Relaxed structures: Sr2AgGa3Ge4

One point defect at a time was put into Sr2AgGa3Ge4: Ga vacancy (5-fold site); Ag-on-Ga antisite (5-fold site); Ga interstitial. The perfect cell has 30 atoms. Its lattice was held, and the atoms relaxed.

Sr2AgGa3Ge4 (P-4m2), relaxed in r2SCAN:
{"group": "P-4m2", "cell": {"a": 4.606, "c": 10.227}, "sites": [["Ag", "1a", 0, 0, 0], ["Ga", "1b", 0.5, 0.5, 0], ["Ga", "2g", 0, 0.5, 0.3782], ["Ge", "1c", 0.5, 0.5, 0.5], ["Ge", "1d", 0, 0, 0.5], ["Ge", "2g", 0, 0.5, 0.1339], ["Sr", "2g", 0, 0.5, 0.7506]]}

Sr2AgGa3Ge4 (P-4m2), relaxed in PBEsol:
{"group": "P-4m2", "cell": {"a": 4.569, "c": 10.167}, "sites": [["Ag", "1a", 0, 0, 0], ["Ga", "1b", 0.5, 0.5, 0], ["Ga", "2g", 0, 0.5, 0.3765], ["Ge", "1c", 0.5, 0.5, 0.5], ["Ge", "1d", 0, 0, 0.5], ["Ge", "2g", 0, 0.5, 0.132], ["Sr", "2g", 0, 0.5, 0.7519]]}

A neutral Ga vacancy (5-fold site) in Sr2AgGa3Ge4 (P-4m2), 30-atom cell, relaxed in r2SCAN:
29
Lattice="-4.6062 -4.6062 0 0 0 -10.2271 4.6062 -9.2125 0" pbc="T T T"
Ge 2.303 -9.212 -8.914
Ge -2.282 -4.612 -8.841
Ge 2.282 -4.601 -8.841
Sr 0 -11.516 -7.727
Sr 0.045 -6.941 -7.639
Sr -0.045 -2.271 -7.639
Ga 2.303 -9.212 -6.441
Ga -2.261 -9.238 -6.341
Ga -2.345 -4.58 -6.341
Ge -2.303 -6.909 -5.1
Ge 0 -4.606 -5.116
Ge -0.085 -13.59 -5.027
Ge 2.05 -11.444 -5.027
Ge 0.085 -9.441 -5.027
Ge 2.556 -6.981 -5.027
Ga 0.062 -6.954 -3.902
Ga -0.062 -2.258 -3.902
Sr -2.273 -9.228 -2.572
Sr -2.333 -4.59 -2.572
Sr 2.303 -9.212 -2.492
Ge 0 -11.516 -1.579
Ge 0.028 -6.917 -1.368
Ge -0.028 -2.295 -1.368
Ag 0.027 -13.769 -0.01
Ga 2.195 -11.539 -0.033
Ag -0.027 -9.262 -0.01
Ga -2.303 -6.909 -0.006
Ga 2.411 -6.886 -0.033
Ag 0 -4.606 -0.005

A neutral Ga vacancy (5-fold site) in Sr2AgGa3Ge4 (P-4m2), 30-atom cell, relaxed in PBEsol:
29
Lattice="-4.5688 -4.5688 0 0 0 -10.167 4.5688 -9.1375 0" pbc="T T T"
Ga -2.284 -6.853 -10.165
Ag 0 -4.569 -10.162
Ge 2.284 -9.138 -8.877
Ge -2.27 -4.562 -8.808
Ge 2.27 -4.576 -8.808
Sr 0 -11.422 -7.668
Sr 0.049 -6.891 -7.603
Sr -0.049 -2.246 -7.603
Ga 2.284 -9.138 -6.382
Ga -2.242 -9.166 -6.305
Ga -2.326 -4.54 -6.305
Ge -2.284 -6.853 -5.072
Ge 0 -4.569 -5.088
Ge -0.065 -13.453 -4.965
Ge 2.003 -11.37 -4.962
Ge 0.065 -9.391 -4.965
Ge 2.566 -6.905 -4.962
Ga 0.074 -6.912 -3.879
Ga -0.074 -2.226 -3.879
Sr -2.287 -9.124 -2.541
Sr 2.284 -9.138 -2.475
Sr -2.282 -4.583 -2.541
Ge 0 -11.422 -1.676
Ge 0.04 -6.872 -1.336
Ge -0.04 -2.265 -1.336
Ga 2.146 -11.44 -0.058
Ga 2.423 -6.835 -0.058
Ag 0.023 -13.623 -0.027
Ag -0.023 -9.221 -0.027

A neutral Ag-on-Ga antisite (5-fold site) in Sr2AgGa3Ge4 (P-4m2), 30-atom cell, relaxed in r2SCAN:
30
Lattice="-4.6062 -4.6062 0 0 0 -10.2271 4.6062 -9.2125 0" pbc="T T T"
Ag 0.002 -13.813 -10.194
Ga 2.23 -11.52 -10.198
Ag -0.002 -9.218 -10.194
Ga 2.377 -6.905 -10.198
Ge 2.303 -9.212 -8.861
Ge -2.289 -4.637 -8.867
Ge 2.289 -4.576 -8.867
Sr 0.023 -6.906 -7.702
Sr -0.023 -2.307 -7.702
Sr 0 -11.516 -7.648
Ga -2.298 -9.182 -6.391
Ga 2.303 -9.212 -6.4
Ga -2.308 -4.637 -6.391
Ge 2.292 -6.893 -5.151
Ge -2.292 -2.32 -5.151
Ge 0.015 -9.18 -5.129
Ge -2.303 -6.909 -5.089
Ge 0 -4.606 -5.111
Ge -0.015 -0.033 -5.129
Ag 0 -11.516 -3.884
Ga 0.024 -6.904 -3.841
Ga -0.024 -2.308 -3.841
Sr -2.265 -9.23 -2.536
Sr 2.303 -9.212 -2.534
Sr -2.341 -4.588 -2.536
Ge 0 -11.516 -1.341
Ge 0.04 -6.923 -1.349
Ge -0.04 -2.289 -1.349
Ga -2.303 -6.909 -0.027
Ag 0 -4.606 -0.026

A neutral Ag-on-Ga antisite (5-fold site) in Sr2AgGa3Ge4 (P-4m2), 30-atom cell, relaxed in PBEsol:
30
Lattice="-4.5688 -4.5688 0 0 0 -10.167 4.5688 -9.1375 0" pbc="T T T"
Ag 0.004 -13.696 -10.136
Ga 2.216 -11.429 -10.142
Ag -0.004 -9.148 -10.136
Ga 2.353 -6.846 -10.142
Ge 2.284 -9.138 -8.831
Ge -2.27 -4.598 -8.832
Ge 2.27 -4.539 -8.832
Sr 0.022 -6.853 -7.658
Sr -0.022 -2.285 -7.658
Sr 0 -11.422 -7.61
Ga -2.282 -9.11 -6.362
Ga 2.284 -9.138 -6.374
Ga -2.287 -4.596 -6.362
Ge 0.011 -9.117 -5.097
Ge -2.284 -6.853 -5.057
Ge 2.282 -6.841 -5.116
Ge 0 -4.569 -5.077
Ge -2.282 -2.296 -5.116
Ge -0.011 -0.02 -5.097
Ag 0 -11.422 -3.851
Ga 0.026 -6.854 -3.807
Ga -0.026 -2.284 -3.807
Sr -2.254 -9.152 -2.515
Sr 2.284 -9.138 -2.51
Sr -2.315 -4.555 -2.515
Ge 0 -11.422 -1.335
Ge 0.043 -6.87 -1.321
Ge -0.043 -2.268 -1.321
Ga -2.284 -6.853 -0.032
Ag 0 -4.569 -0.022

A neutral Ga interstitial in Sr2AgGa3Ge4 (P-4m2), 30-atom cell, relaxed in r2SCAN:
31
Lattice="-4.6062 -4.6062 0 0 0 -10.2271 4.6062 -9.2125 0" pbc="T T T"
Ga -2.303 -2.303 -10.218
Ga -2.174 -6.893 -10.114
Ga 2.174 -6.925 -10.114
Ag -0.043 -9.102 -10.038
Ag 0.043 -4.717 -10.038
Ga 0 0 -10.004
Ge 2.304 -9.273 -8.801
Ge 2.303 -4.606 -8.755
Ge -2.304 -4.546 -8.801
Sr -0.062 -11.509 -7.584
Sr 0.062 -2.309 -7.584
Sr 0 -6.909 -7.516
Ga 2.224 -9.311 -6.264
Ga 2.303 -4.606 -6.27
Ga -2.224 -4.508 -6.264
Ge 0 0 -5.164
Ge -0.099 -9.227 -5.067
Ge 2.257 -6.994 -5.104
Ge -2.257 -6.825 -5.104
Ge 0.099 -4.591 -5.067
Ge -2.303 -2.303 -4.959
Ga 0 -6.909 -3.891
Ga -0.138 -11.567 -3.846
Ga 0.138 -2.251 -3.846
Sr 1.73 -9.316 -2.523
Sr 2.303 -4.606 -2.505
Sr -1.73 -4.503 -2.523
Ag 0 0 -2.433
Ge 0 -6.909 -1.356
Ge -0.169 -11.503 -1.168
Ge 0.169 -2.316 -1.168

A neutral Ga interstitial in Sr2AgGa3Ge4 (P-4m2), 30-atom cell, relaxed in PBEsol:
31
Lattice="-4.5688 -4.5688 0 0 0 -10.167 4.5688 -9.1375 0" pbc="T T T"
Ag -0.041 -9.024 -9.988
Ga 2.154 -6.878 -10.044
Ga -2.154 -6.828 -10.044
Ag 0.041 -4.682 -9.988
Ga 0 0 -9.94
Ge 2.27 -9.206 -8.752
Ge -2.27 -4.5 -8.752
Ge 2.284 -4.569 -8.723
Sr -0.059 -11.421 -7.549
Sr 0 -6.853 -7.474
Sr 0.059 -2.285 -7.549
Ga 2.284 -4.569 -6.255
Ga 2.207 -9.237 -6.238
Ga -2.207 -4.469 -6.238
Ge 2.249 -6.928 -5.081
Ge -2.249 -6.779 -5.081
Ge 0 0 -5.125
Ge -0.093 -9.155 -5.042
Ge 0.093 -4.552 -5.042
Ge -2.284 -2.284 -4.913
Ga 0 -6.853 -3.864
Ga -0.133 -11.461 -3.795
Ga 0.133 -2.245 -3.795
Sr 1.715 -9.227 -2.513
Sr 2.284 -4.569 -2.483
Sr -1.715 -4.48 -2.513
Ag 0 0 -2.404
Ge 0 -6.853 -1.343
Ge -0.167 -11.391 -1.151
Ge 0.167 -2.316 -1.151
Ga -2.284 -2.284 -0.009
